Crystal record: PdAu2F5 (C2/m)

PdAu2F5 was built from PdAg2F5 (C2/m) by replacing Ag by Au.

PBEsol: plane-wave DFT (Quantum ESPRESSO), gave the structure
HSE06: hybrid DFT (VASP), at the PBEsol geometry
SevenNet-l3i5: machine-learned potential, relaxed for itself

Computing times, on virtual CPUs of a shared AMD EPYC server
Method | k-points | One run
PBEsol (Quantum ESPRESSO) | 8×8×11 | 1.8 min on 16 CPUs
r2SCAN (GPAW) | 8×8×11 | not given
HSE06 (VASP) | 6×6×10 | not given
SevenNet-l3i5 | n/a | under 1 s on 1 CPU
PBEsol+DMFT (w2dynamics) | 8×8×8 | not given
One run is the wall time to compute the 8-atom cell from scratch, at fixed geometry with those k-points, plus any analysis of its bands, orbitals and charges, which differs between methods. HSE06 (VASP) takes its exact exchange from every second k-point along each axis. DMFT's k-points and times are for primitive cells, which can have fewer atoms, and one run covers its bands and all the iterations of its loop.

HSE06 tends to make a metal's bands too wide and its moments too large, so a GGA is often nearer to measurement. The density of states is a broadened average over interpolated bands, and can be 20% or more from the value at the Fermi level itself. A review of the runs doubts the density of states from PBEsol (Quantum ESPRESSO) and r2SCAN (GPAW), as the average over energy may be far from the value at the Fermi level itself, and can even change the other way. A review of the runs doubts the density of states from HSE06 (VASP), as the k-mesh, or the interpolation on it, may be too coarse.

Property | Method and value
Formation energy (eV/atom) | PBEsol gives −0.796, SevenNet-l3i5 gives −0.947
Volume per atom (Å³) | PBEsol gives 16.08, SevenNet-l3i5 gives 18.62
Density of states at E_F (states/eV per atom) | PBEsol gives 0.36, HSE06 gives 0.03

It has no band gap in PBEsol, and the states at the Fermi level are mainly Pd d and F p. It has none in HSE06 either. Dynamical mean-field theory (PBEsol+DMFT in w2dynamics; U = 5.2 eV and J = 0.7 eV on Pd d; a static U of 12 eV on F p) describes the paramagnet at 600 K. Such results depend on U and J, and some true Mott insulators stay metals. The paramagnet is a metal whose carriers scatter off the localised d electrons of Pd, so no mass enhancement is given. It has unscreened d moments of up to 1.7 μB.

At 0 K, SevenNet-l3i5 finds almost no stiffness against one strain.

The crystal is monoclinic (C2/m). Its primitive cell in POSCAR format:
PdAu2F5
1.0
3.2917 -5.3039 0.1663
3.2917 5.3039 0.1663
-2.1304 0 3.5756
F Pd Au
5 1 2
Direct
0 0 0.5
0.8856 0.6182 0.8442
0.1144 0.3818 0.1558
0.3818 0.1144 0.1558
0.6182 0.8856 0.8442
0 0 0
0.6299 0.3701 0
0.3701 0.6299 0